Relaxed structures: Sn6GeSi9

In Sn6GeSi9, every Si atom was replaced by C or Pb. Each began in the structure of Sn6GeSi9, and the atoms and the lattice relaxed within its symmetry.

Sn6GeSi9 (R3m), relaxed in RPBE (SIESTA):
{"group": "R3m", "cell": {"a": 4.236, "c": 83.385}, "sites": [["Ge", "3a", 0, 0, 0.8096], ["Si", "3a", 0, 0, 0.1518], ["Si", "3a", 0, 0, 0.1804], ["Si", "3a", 0, 0, 0.2876], ["Si", "3a", 0, 0, 0.3162], ["Si", "3a", 0, 0, 0.4099], ["Si", "3a", 0, 0, 0.4385], ["Si", "3a", 0, 0, 0.6576], ["Si", "3a", 0, 0, 0.6862], ["Si", "3a", 0, 0, 0.7799], ["Sn", "3a", 0, 0, 0.0307], ["Sn", "3a", 0, 0, 0.0655], ["Sn", "3a", 0, 0, 0.5248], ["Sn", "3a", 0, 0, 0.5594], ["Sn", "3a", 0, 0, 0.9086], ["Sn", "3a", 0, 0, 0.9432]]}

Sn6GeC9 (R3m), unstable to distortion according to a learned potential, relaxed in RPBE (SIESTA):
{"group": "R3m", "cell": {"a": 3.35, "c": 78.473}, "sites": [["C", "3a", 0, 0, 0.142], ["C", "3a", 0, 0, 0.1611], ["C", "3a", 0, 0, 0.3077], ["C", "3a", 0, 0, 0.3261], ["C", "3a", 0, 0, 0.414], ["C", "3a", 0, 0, 0.4331], ["C", "3a", 0, 0, 0.6676], ["C", "3a", 0, 0, 0.6864], ["C", "3a", 0, 0, 0.7735], ["Ge", "3a", 0, 0, 0.7989], ["Sn", "3a", 0, 0, 0.0318], ["Sn", "3a", 0, 0, 0.0689], ["Sn", "3a", 0, 0, 0.5085], ["Sn", "3a", 0, 0, 0.5464], ["Sn", "3a", 0, 0, 0.9229], ["Sn", "3a", 0, 0, 0.9609]]}

Sn6GePb9 (R3m), relaxed in RPBE (SIESTA):
{"group": "R3m", "cell": {"a": 4.906, "c": 96.816}, "sites": [["Ge", "3a", 0, 0, 0.8136], ["Pb", "3a", 0, 0, 0.1555], ["Pb", "3a", 0, 0, 0.1878], ["Pb", "3a", 0, 0, 0.279], ["Pb", "3a", 0, 0, 0.311], ["Pb", "3a", 0, 0, 0.4066], ["Pb", "3a", 0, 0, 0.4386], ["Pb", "3a", 0, 0, 0.6565], ["Pb", "3a", 0, 0, 0.6885], ["Pb", "3a", 0, 0, 0.7844], ["Sn", "3a", 0, 0, 0.0324], ["Sn", "3a", 0, 0, 0.0626], ["Sn", "3a", 0, 0, 0.5317], ["Sn", "3a", 0, 0, 0.562], ["Sn", "3a", 0, 0, 0.9048], ["Sn", "3a", 0, 0, 0.9351]]}
